Relaxed structures: Sc2TaNbSe6

Biaxial strain was applied to Sc2TaNbSe6 in the (0001) plane. Positive strain is tensile. The atoms and the rest of the lattice relaxed, so that the only stress is the imposed one.

Sc2TaNbSe6 (R3), unstable to distortion according to a learned potential, relaxed in PBE (VASP):
{"group": "R3", "cell": {"a": 6.32, "c": 19.585}, "sites": [["Nb", "3a", 0, 0, 0.8356], ["Sc", "3a", 0, 0, 0.5], ["Sc", "3a", 0, 0, 0.9988], ["Se", "9b", 0.0045, 0.3275, 0.2497], ["Se", "9b", 0.005, 0.6676, 0.4172], ["Ta", "3a", 0, 0, 0.1647]]}

Sc2TaNbSe6 (R3), +1% biaxial strain in the (0001) plane, relaxed in PBE (VASP):
{"group": "R3", "cell": {"a": 6.384, "c": 19.426}, "sites": [["Nb", "3a", 0, 0, 0.8357], ["Sc", "3a", 0, 0, 0.5], ["Sc", "3a", 0, 0, 0.9987], ["Se", "9b", 0.0002, 0.671, 0.7508], ["Se", "9b", 0.0037, 0.3271, 0.2496], ["Ta", "3a", 0, 0, 0.1647]]}

Sc2TaNbSe6 (R3), +2% biaxial strain in the (0001) plane, relaxed in PBE (VASP):
{"group": "R3", "cell": {"a": 6.447, "c": 19.269}, "sites": [["Nb", "3a", 0, 0, 0.8358], ["Sc", "3a", 0, 0, 0.5], ["Sc", "3a", 0, 0, 0.9985], ["Se", "9b", 0.0012, 0.6712, 0.751], ["Se", "9b", 0.0028, 0.3267, 0.2494], ["Ta", "3a", 0, 0, 0.1646]]}

Sc2TaNbSe6 (R3), +3% biaxial strain in the (0001) plane, relaxed in PBE (VASP):
{"group": "R3", "cell": {"a": 6.51, "c": 19.115}, "sites": [["Nb", "3a", 0, 0, 0.8359], ["Sc", "3a", 0, 0, 0.5001], ["Sc", "3a", 0, 0, 0.9984], ["Se", "9b", 0.0019, 0.3263, 0.2491], ["Se", "9b", 0.0023, 0.6713, 0.7512], ["Ta", "3a", 0, 0, 0.1645]]}

Sc2TaNbSe6 (R3), +3% biaxial strain in the (0001) plane, other dimensions held, relaxed in PBE (VASP):
{"group": "R3", "cell": {"a": 6.51, "c": 19.586}, "sites": [["Nb", "3a", 0, 0, 0.836], ["Sc", "3a", 0, 0, 0.5001], ["Sc", "3a", 0, 0, 0.9982], ["Se", "9b", 0, 0.6623, 0.4192], ["Se", "9b", 0.007, 0.3401, 0.9145], ["Ta", "3a", 0, 0, 0.1645]]}
